Relaxed structures: ScRu2

The amount of Hf in ScRu2 was varied, by putting it in place of one Sc atom in cells of 36 and 12 atoms. In each cell the atoms and the lattice relaxed.

ScRu2 (P63/mmc), relaxed in PBEsol (Quantum ESPRESSO):
{"group": "P6_3/mmc", "cell": {"a": 5.078, "c": 8.504}, "sites": [["Ru", "2a", 0, 0, 0], ["Ru", "6h", 0.172, 0.3439, 0.75], ["Sc", "4f", "1/3", "2/3", 0.0675]]}

Hf substituting for Sc in ScRu2 (P63/mmc), 8.33% Hf, relaxed in PBE (VASP):
{"group": "P31m", "cell": {"a": 8.879, "c": 8.641}, "sites": [["Hf", "1a", 0, 0, 0.4305], ["Ru", "3c", 0, 0.4944, 0.2508], ["Ru", "3c", 0, 0.667, 0.0003], ["Ru", "3c", 0, 0.6714, 0.5002], ["Ru", "3c", 0, 0.8383, 0.749], ["Ru", "6d", 0.1615, 0.3326, 0.2502], ["Ru", "6d", 0.1718, 0.6669, 0.7501], ["Sc", "1a", 0, 0, 0.0637], ["Sc", "2b", "1/3", "2/3", 0.068], ["Sc", "2b", "1/3", "2/3", 0.4325], ["Sc", "3c", 0, 0.3338, 0.9322], ["Sc", "3c", 0, 0.3357, 0.5687]]}

Hf substituting for Sc in ScRu2 (P63/mmc), 25% Hf, relaxed in PBE (VASP):
12
Lattice="5.1319 0 0 -2.566 4.4444 0 0 0 8.6161" pbc="T T T"
Ru 0 0 0.006
Sc 0 2.963 0.549
Ru 1.322 0.763 2.165
Ru 3.81 0.763 2.165
Ru 2.566 2.918 2.165
Hf 0 2.963 3.715
Ru 0 0 4.315
Sc 2.566 1.481 4.912
Ru 0 1.527 6.454
Ru -1.244 3.681 6.454
Ru 1.244 3.681 6.454
Sc 2.566 1.481 8.034

Hf substituting for Sc in ScRu2 (P63/mmc), 25% Hf, relaxed in PBEsol (Quantum ESPRESSO):
12
Lattice="5.078 0 0 -2.539 4.3977 0 0 0 8.5001" pbc="T T T"
Ru 0 0 0.005
Sc 0 2.932 0.539
Ru 1.309 0.756 2.134
Ru 3.769 0.756 2.134
Ru 2.539 2.886 2.134
Hf 0 2.932 3.669
Ru 0 0 4.256
Sc 2.539 1.466 4.845
Ru 0 1.511 6.368
Ru -1.231 3.642 6.368
Ru 1.231 3.642 6.368
Sc 2.539 1.466 7.928

Hf substituting for Sc in ScRu2 (P63/mmc), 25% Hf, relaxed in r2SCAN (VASP):
12
Lattice="5.0997 0 0 -2.5499 4.4165 0 0 0 8.6129" pbc="T T T"
Ru 0 0 0.008
Sc 0 2.944 0.551
Ru 1.314 0.759 2.166
Ru 3.786 0.759 2.166
Ru 2.55 2.899 2.166
Hf 0 2.944 3.707
Ru 0 0 4.316
Sc 2.55 1.472 4.912
Ru 0 1.517 6.451
Ru -1.236 3.658 6.451
Ru 1.236 3.658 6.451
Sc 2.55 1.472 8.027
